Relaxed structures: ZrTi2N3

In ZrTi2N3, every Zr atom was replaced by Cr or Hf. Each began in the structure of ZrTi2N3, and the atoms and the lattice relaxed within its symmetry.

ZrTi2N3 (P-3m1), relaxed in PBE (VASP):
{"group": "P-3m1", "cell": {"a": 3.094, "c": 7.566}, "sites": [["N", "1b", 0, 0, 0.5], ["N", "2d", "1/3", "2/3", 0.8175], ["Ti", "2d", "1/3", "2/3", 0.3415], ["Zr", "1a", 0, 0, 0]]}
